Relaxed structures: V2O5

In V2O5, one V atom in 8 was replaced by Ge or Ta. All runs used one cell of 28 atoms, in which the atoms and the lattice relaxed.

Ge substituting for V in V2O5 (Pmmn), 1 in 8, spin-polarized, relaxed in r2SCAN:
28
Lattice="-3.5446 -0.0059 -4.3651 3.5446 -0.0059 -4.3651 0 -11.4926 -0.0155" pbc="T T T"
O 0.002 -3.671 -8.715
O 1.772 -7.516 -6.48
O -0.01 -9.819 -6.45
O -0.012 -1.687 -6.433
V 0.015 -9.796 -4.875
V -0.009 -1.721 -4.861
O -3.523 -11.493 -4.4
O -0.022 -11.493 -4.4
O -1.772 -9.386 -4.371
O 1.772 -9.4 -4.424
O -3.524 -7.833 -4.367
O -0.021 -7.833 -4.367
O 1.772 -5.728 -4.443
O -1.772 -2.092 -4.396
O 1.772 -2.077 -4.393
O -0.002 -3.665 -4.35
O -1.772 -5.777 -4.24
V 1.772 -7.419 -3.952
Ge -1.772 -7.534 -3.903
V -1.772 -4.082 -3.855
V 1.772 -4.034 -3.9
O 1.772 -7.352 -2.379
O 1.772 -4.124 -2.329
O -1.772 -4.011 -2.284
O 0.01 -9.813 -2.085
O 0.012 -1.681 -2.068
V -0.015 -9.79 -0.51
V 0.009 -1.715 -0.496

Ge substituting for V in V2O5 (Pmmn), 1 in 8, spin-polarized, relaxed in PBEsol:
28
Lattice="-3.5389 -0.0025 -4.2958 3.5389 -0.0025 -4.2958 0 -11.5432 -0.0064" pbc="T T T"
O -0.12 -9.867 -6.362
O -0.023 -1.694 -6.351
O 1.769 -7.521 -6.27
V -0.009 -9.838 -4.786
V -0.011 -1.722 -4.773
O 1.769 -9.417 -4.433
O 1.769 -5.743 -4.438
O 0.006 -11.543 -4.326
O -3.494 -7.878 -4.297
O -0.045 -7.878 -4.297
O -3.527 -3.676 -4.283
O -0.012 -3.676 -4.283
O -1.769 -2.088 -4.309
O 1.769 -2.096 -4.322
O -1.769 -9.466 -4.207
O -1.769 -5.792 -4.095
V 1.769 -7.446 -3.966
V 1.769 -4.049 -3.877
V -1.769 -4.087 -3.772
Ge -1.769 -7.573 -3.741
O 1.769 -7.345 -2.388
O 1.769 -4.185 -2.303
O -1.769 -3.98 -2.194
O 0.12 -9.865 -2.067
O 0.023 -1.691 -2.056
V 0.009 -9.836 -0.49
V 0.011 -1.719 -0.477
O -0.006 -11.54 -0.03

Ge substituting for V in V2O5 (Pmmn), 1 in 8, spin-polarized, relaxed in HSE06 (doubtful: it relaxed to a cell whose proportions differ from the given one's by over 8%):
28
Lattice="-3.5474 -0.0094 -4.7959 3.5474 -0.0094 -4.7959 0 -11.2892 -0.0267" pbc="T T T"
O -0.003 -3.605 -9.548
O -0.006 -9.675 -6.905
O -0.005 -1.649 -6.866
V 0.017 -9.619 -5.357
V -0.008 -1.698 -5.319
O 1.774 -9.231 -4.9
O 1.774 -5.625 -4.86
O -3.525 -11.288 -4.818
O -0.022 -11.288 -4.818
O -1.774 -9.212 -4.847
O -3.536 -7.696 -4.799
O -0.012 -7.696 -4.799
O -1.774 -5.67 -4.759
O 0.003 -3.596 -4.752
O -1.774 -2.064 -4.847
O 1.774 -2.038 -4.837
Ge -1.774 -7.398 -4.322
V 1.774 -7.301 -4.345
V -1.774 -4.009 -4.269
V 1.774 -3.953 -4.281
O 1.774 -7.244 -2.798
O -1.774 -4.014 -2.72
O 1.774 -4.039 -2.734
O -1.774 -7.363 -2.535
O 0.006 -9.666 -2.11
O 0.005 -1.64 -2.07
V -0.017 -9.609 -0.561
V 0.008 -1.689 -0.523

Ta substituting for V in V2O5 (Pmmn), 1 in 8, relaxed in r2SCAN:
28
Lattice="-3.5824 -0.0108 -4.2005 3.5824 -0.0108 -4.2005 0 -11.7572 -0.0268" pbc="T T T"
O -0.006 -3.727 -8.379
O 0.034 -10.085 -6.259
O 1.791 -7.606 -6.196
O 0.003 -1.741 -6.245
V 0.026 -10.082 -4.683
V 0.003 -1.761 -4.67
O -1.791 -9.673 -4.272
O 1.791 -9.719 -4.228
O 0.048 -8.079 -4.217
O 3.534 -8.079 -4.217
O 1.791 -5.853 -4.15
O -1.791 -5.773 -4.197
O 0.006 -3.717 -4.179
O -1.791 -2.135 -4.241
O 1.791 -2.13 -4.239
O -0.013 -0.039 -4.232
V 1.791 -7.6 -3.844
V 1.791 -4.114 -3.758
Ta -1.791 -7.629 -3.74
V -1.791 -4.08 -3.736
O 1.791 -7.631 -2.249
O -1.791 -4.104 -2.158
O 1.791 -4.104 -2.185
O -0.034 -10.075 -2.059
O -0.003 -1.73 -2.044
V -0.026 -10.071 -0.483
V -0.003 -1.75 -0.469
O 0.013 -0.028 -0.031

Ta substituting for V in V2O5 (Pmmn), 1 in 8, relaxed in PBEsol:
28
Lattice="-3.5819 -0.0087 -4.1235 3.5819 -0.0087 -4.1235 0 -11.7923 -0.0204" pbc="T T T"
O -0.005 -3.734 -8.224
O 0.04 -10.107 -6.164
O 0 -1.749 -6.156
O 1.791 -7.622 -6.066
V 0.027 -10.11 -4.58
V 0.003 -1.765 -4.573
O -1.791 -9.699 -4.194
O -1.791 -2.14 -4.159
O 1.791 -2.138 -4.162
O -0.012 -0.038 -4.161
O 1.791 -9.744 -4.137
O 0.053 -8.108 -4.135
O 3.529 -8.108 -4.135
O 1.791 -5.87 -4.057
O -1.791 -5.785 -4.121
O 0.005 -3.725 -4.101
V 1.791 -7.618 -3.773
Ta -1.791 -7.649 -3.696
V -1.791 -4.089 -3.675
V 1.791 -4.123 -3.699
O 1.791 -7.653 -2.166
O -1.791 -4.116 -2.089
O 1.791 -4.104 -2.118
O -0.04 -10.099 -2.04
O 0 -1.741 -2.032
V -0.027 -10.101 -0.456
V -0.003 -1.756 -0.449
O 0.012 -0.029 -0.038

Ta substituting for V in V2O5 (Pmmn), 1 in 8, relaxed in HSE06 (doubtful: it relaxed to a cell whose proportions differ from the given one's by over 8%):
28
Lattice="-3.5772 -0.0186 -4.5791 3.5772 -0.0186 -4.5791 0 -11.5115 -0.0518" pbc="T T T"
O 0.001 -3.658 -9.115
O 1.789 -7.498 -6.848
O -0.03 -9.914 -6.685
O -0.01 -1.689 -6.644
V 0.014 -9.868 -5.138
V 0.003 -1.737 -5.096
O 1.789 -9.489 -4.708
O 1.789 -2.107 -4.652
O -1.789 -9.499 -4.639
O 0.024 -7.909 -4.62
O 3.553 -7.909 -4.62
O 1.789 -5.729 -4.644
O -1.789 -2.085 -4.636
O 0.014 -0.041 -4.584
O 3.564 -0.041 -4.584
O -1.789 -5.664 -4.527
O -0.001 -3.639 -4.536
V 1.789 -7.46 -4.264
V 1.789 -4.04 -4.117
Ta -1.789 -7.501 -4
V -1.789 -3.982 -4.049
O 1.789 -7.444 -2.71
O 1.789 -4.11 -2.571
O -1.789 -3.991 -2.498
O 0.03 -9.895 -2.106
O 0.01 -1.67 -2.065
V -0.014 -9.849 -0.559
V -0.003 -1.718 -0.517
